Relaxed structures: Mg3CdO4

In Mg3CdO4, one Cd atom in 4 was replaced by Ga, In or Hg. All runs used one cell of 32 atoms, in which the atoms and the lattice relaxed.

Mg3CdO4 (Cmmm), relaxed in r2SCAN+SOC (our DFT code):
{"group": "Cmmm", "cell": {"a": 6.186, "b": 8.719, "c": 3.07}, "sites": [["Cd", "2b", 0, 0.5, 0], ["Mg", "2a", 0, 0, 0], ["Mg", "4f", 0.25, 0.25, 0.5], ["O", "4h", 0.2282, 0, 0.5], ["O", "4i", 0, 0.2402, 0]]}

Mg3CdO4 (Cmmm), relaxed in LDA (CP2K):
{"group": "Cmmm", "cell": {"a": 6.167, "b": 8.691, "c": 3.06}, "sites": [["Cd", "2b", 0, 0.5, 0], ["Mg", "2a", 0, 0, 0], ["Mg", "4f", 0.25, 0.25, 0.5], ["O", "4h", 0.228, 0, 0.5], ["O", "4i", 0, 0.2401, 0]]}

Ga substituting for Cd in Mg3CdO4 (Cmmm), 1 in 4, relaxed in r2SCAN (our DFT code):
{"group": "Immm", "cell": {"a": 6.161, "b": 8.691, "c": 12.295}, "sites": [["Cd", "2d", 0, 0.5, 0], ["Cd", "4j", 0, 0.5, 0.2466], ["Ga", "2b", 0, 0.5, 0.5], ["Mg", "2a", 0, 0, 0], ["Mg", "2c", 0, 0, 0.5], ["Mg", "4i", 0, 0, 0.251], ["Mg", "16o", 0.2498, 0.2516, 0.3756], ["O", "4g", 0, 0.2379, 0], ["O", "4h", 0, 0.2615, 0.5], ["O", "8l", 0, 0.2356, 0.2472], ["O", "8m", 0.2223, 0, 0.3764], ["O", "8m", 0.2495, 0, 0.115]]}

Ga substituting for Cd in Mg3CdO4 (Cmmm), 1 in 4, relaxed in PBEsol (our DFT code):
{"group": "Immm", "cell": {"a": 6.162, "b": 8.697, "c": 12.31}, "sites": [["Cd", "2d", 0, 0.5, 0], ["Cd", "4j", 0, 0.5, 0.2468], ["Ga", "2b", 0, 0.5, 0.5], ["Mg", "2a", 0, 0, 0], ["Mg", "2c", 0, 0, 0.5], ["Mg", "4i", 0, 0, 0.2504], ["Mg", "16o", 0.2498, 0.2512, 0.3755], ["O", "4g", 0, 0.2383, 0], ["O", "4h", 0, 0.2611, 0.5], ["O", "8l", 0, 0.2359, 0.2472], ["O", "8m", 0.2227, 0, 0.3762], ["O", "8m", 0.2495, 0, 0.1152]]}

Ga substituting for Cd in Mg3CdO4 (Cmmm), 1 in 4, relaxed in r2SCAN+SOC (our DFT code):
{"group": "Immm", "cell": {"a": 6.16, "b": 8.691, "c": 12.295}, "sites": [["Cd", "2d", 0, 0.5, 0], ["Cd", "4j", 0, 0.5, 0.2466], ["Ga", "2b", 0, 0.5, 0.5], ["Mg", "2a", 0, 0, 0], ["Mg", "2c", 0, 0, 0.5], ["Mg", "4i", 0, 0, 0.251], ["Mg", "16o", 0.2498, 0.2516, 0.3756], ["O", "4g", 0, 0.2379, 0], ["O", "4h", 0, 0.2615, 0.5], ["O", "8l", 0, 0.2356, 0.2472], ["O", "8m", 0.2223, 0, 0.3764], ["O", "8m", 0.2495, 0, 0.115]]}

Ga substituting for Cd in Mg3CdO4 (Cmmm), 1 in 4, relaxed in HSE06 (VASP):
{"group": "Immm", "cell": {"a": 6.159, "b": 8.687, "c": 12.312}, "sites": [["Cd", "2d", 0, 0.5, 0], ["Cd", "4j", 0, 0.5, 0.2472], ["Ga", "2b", 0, 0.5, 0.5], ["Mg", "2a", 0, 0, 0], ["Mg", "2c", 0, 0, 0.5], ["Mg", "4i", 0, 0, 0.2516], ["Mg", "16o", 0.2498, 0.2519, 0.3757], ["O", "4g", 0, 0.2384, 0], ["O", "4h", 0, 0.2616, 0.5], ["O", "8l", 0, 0.2354, 0.2469], ["O", "8m", 0.2228, 0, 0.3765], ["O", "8m", 0.2498, 0.5, 0.3855]]}

Ga substituting for Cd in Mg3CdO4 (Cmmm), 1 in 4, relaxed in LDA (CP2K):
{"group": "Immm", "cell": {"a": 6.141, "b": 8.666, "c": 12.257}, "sites": [["Cd", "2d", 0, 0.5, 0], ["Cd", "4j", 0, 0.5, 0.2465], ["Ga", "2b", 0, 0.5, 0.5], ["Mg", "2a", 0, 0, 0], ["Mg", "2c", 0, 0, 0.5], ["Mg", "4i", 0, 0, 0.25], ["Mg", "16o", 0.2496, 0.2506, 0.3754], ["O", "4g", 0, 0.238, 0], ["O", "4h", 0, 0.2621, 0.5], ["O", "8l", 0, 0.2356, 0.2472], ["O", "8m", 0.222, 0, 0.3762], ["O", "8m", 0.2497, 0.5, 0.3852]]}

In substituting for Cd in Mg3CdO4 (Cmmm), 1 in 4, relaxed in r2SCAN (our DFT code):
{"group": "Immm", "cell": {"a": 6.212, "b": 8.76, "c": 12.34}, "sites": [["Cd", "2d", 0, 0.5, 0], ["Cd", "4j", 0, 0.5, 0.2485], ["In", "2b", 0, 0.5, 0.5], ["Mg", "2a", 0, 0, 0], ["Mg", "2c", 0, 0, 0.5], ["Mg", "4i", 0, 0, 0.25], ["Mg", "16o", 0.2482, 0.2521, 0.1257], ["O", "4g", 0, 0.2402, 0], ["O", "4h", 0, 0.2455, 0.5], ["O", "8l", 0, 0.2384, 0.249], ["O", "8m", 0.2257, 0, 0.3753], ["O", "8m", 0.2327, 0, 0.1216]]}

In substituting for Cd in Mg3CdO4 (Cmmm), 1 in 4, relaxed in PBEsol (our DFT code):
{"group": "Immm", "cell": {"a": 6.213, "b": 8.763, "c": 12.358}, "sites": [["Cd", "2d", 0, 0.5, 0], ["Cd", "4j", 0, 0.5, 0.2482], ["In", "2b", 0, 0.5, 0.5], ["Mg", "2a", 0, 0, 0], ["Mg", "2c", 0, 0, 0.5], ["Mg", "4i", 0, 0, 0.2499], ["Mg", "16o", 0.2481, 0.2523, 0.1258], ["O", "4g", 0, 0.2401, 0], ["O", "4h", 0, 0.2459, 0.5], ["O", "8l", 0, 0.2384, 0.249], ["O", "8m", 0.2257, 0, 0.3753], ["O", "8m", 0.2336, 0, 0.1215]]}

In substituting for Cd in Mg3CdO4 (Cmmm), 1 in 4, relaxed in r2SCAN+SOC (our DFT code):
{"group": "Immm", "cell": {"a": 6.212, "b": 8.759, "c": 12.34}, "sites": [["Cd", "2d", 0, 0.5, 0], ["Cd", "4j", 0, 0.5, 0.2485], ["In", "2b", 0, 0.5, 0.5], ["Mg", "2a", 0, 0, 0], ["Mg", "2c", 0, 0, 0.5], ["Mg", "4i", 0, 0, 0.25], ["Mg", "16o", 0.2482, 0.2521, 0.1257], ["O", "4g", 0, 0.2402, 0], ["O", "4h", 0, 0.2456, 0.5], ["O", "8l", 0, 0.2384, 0.249], ["O", "8m", 0.2257, 0, 0.3753], ["O", "8m", 0.2328, 0, 0.1216]]}

In substituting for Cd in Mg3CdO4 (Cmmm), 1 in 4, relaxed in LDA (CP2K):
{"group": "Immm", "cell": {"a": 6.192, "b": 8.731, "c": 12.304}, "sites": [["Cd", "2d", 0, 0.5, 0], ["Cd", "4j", 0, 0.5, 0.2479], ["In", "2b", 0, 0.5, 0.5], ["Mg", "2a", 0, 0, 0], ["Mg", "2c", 0, 0, 0.5], ["Mg", "4i", 0, 0, 0.2497], ["Mg", "16o", 0.2487, 0.2522, 0.1258], ["O", "4g", 0, 0.2398, 0], ["O", "4h", 0, 0.2467, 0.5], ["O", "8l", 0, 0.2383, 0.2491], ["O", "8m", 0.225, 0, 0.3753], ["O", "8m", 0.2339, 0, 0.1213]]}

Hg substituting for Cd in Mg3CdO4 (Cmmm), 1 in 4, relaxed in r2SCAN (our DFT code):
{"group": "Immm", "cell": {"a": 6.211, "b": 8.746, "c": 12.31}, "sites": [["Cd", "2d", 0, 0.5, 0], ["Cd", "4j", 0, 0.5, 0.2504], ["Hg", "2b", 0, 0.5, 0.5], ["Mg", "2a", 0, 0, 0], ["Mg", "2c", 0, 0, 0.5], ["Mg", "4i", 0, 0, 0.2521], ["Mg", "16o", 0.2493, 0.2501, 0.1253], ["O", "4g", 0, 0.2399, 0], ["O", "4h", 0, 0.2352, 0.5], ["O", "8l", 0, 0.241, 0.251], ["O", "8m", 0.2225, 0, 0.1276], ["O", "8m", 0.2293, 0, 0.3751]]}

Hg substituting for Cd in Mg3CdO4 (Cmmm), 1 in 4, relaxed in PBEsol (our DFT code):
{"group": "Immm", "cell": {"a": 6.21, "b": 8.746, "c": 12.325}, "sites": [["Cd", "2d", 0, 0.5, 0], ["Cd", "4j", 0, 0.5, 0.2504], ["Hg", "2b", 0, 0.5, 0.5], ["Mg", "2a", 0, 0, 0], ["Mg", "2c", 0, 0, 0.5], ["Mg", "4i", 0, 0, 0.2522], ["Mg", "16o", 0.2493, 0.25, 0.1253], ["O", "4g", 0, 0.2399, 0], ["O", "4h", 0, 0.2353, 0.5], ["O", "8l", 0, 0.241, 0.251], ["O", "8m", 0.2226, 0, 0.1276], ["O", "8m", 0.2295, 0, 0.3752]]}

Hg substituting for Cd in Mg3CdO4 (Cmmm), 1 in 4, relaxed in r2SCAN+SOC (our DFT code):
{"group": "Immm", "cell": {"a": 6.21, "b": 8.744, "c": 12.308}, "sites": [["Cd", "2d", 0, 0.5, 0], ["Cd", "4j", 0, 0.5, 0.2504], ["Hg", "2b", 0, 0.5, 0.5], ["Mg", "2a", 0, 0, 0], ["Mg", "2c", 0, 0, 0.5], ["Mg", "4i", 0, 0, 0.2521], ["Mg", "16o", 0.2493, 0.25, 0.1253], ["O", "4g", 0, 0.2399, 0], ["O", "4h", 0, 0.2353, 0.5], ["O", "8l", 0, 0.241, 0.251], ["O", "8m", 0.2225, 0, 0.1276], ["O", "8m", 0.2293, 0, 0.3751]]}

Hg substituting for Cd in Mg3CdO4 (Cmmm), 1 in 4, relaxed in HSE06 (our DFT code):
{"group": "Immm", "cell": {"a": 6.201, "b": 8.735, "c": 12.305}, "sites": [["Cd", "2d", 0, 0.5, 0], ["Cd", "4j", 0, 0.5, 0.2503], ["Hg", "2b", 0, 0.5, 0.5], ["Mg", "2a", 0, 0, 0], ["Mg", "2c", 0, 0, 0.5], ["Mg", "4i", 0, 0, 0.2519], ["Mg", "16o", 0.2494, 0.2501, 0.1253], ["O", "4g", 0, 0.2402, 0], ["O", "4h", 0, 0.2359, 0.5], ["O", "8l", 0, 0.2413, 0.2509], ["O", "8m", 0.2237, 0, 0.1274], ["O", "8m", 0.2299, 0, 0.3751]]}

Hg substituting for Cd in Mg3CdO4 (Cmmm), 1 in 4, relaxed in LDA (CP2K):
{"group": "Immm", "cell": {"a": 6.19, "b": 8.715, "c": 12.269}, "sites": [["Cd", "2d", 0, 0.5, 0], ["Cd", "4j", 0, 0.5, 0.2505], ["Hg", "2b", 0, 0.5, 0.5], ["Mg", "2a", 0, 0, 0], ["Mg", "2c", 0, 0, 0.5], ["Mg", "4i", 0, 0, 0.252], ["Mg", "16o", 0.2492, 0.2502, 0.1252], ["O", "4g", 0, 0.24, 0], ["O", "4h", 0, 0.2354, 0.5], ["O", "8l", 0, 0.2409, 0.2509], ["O", "8m", 0.2225, 0, 0.1274], ["O", "8m", 0.229, 0, 0.3751]]}
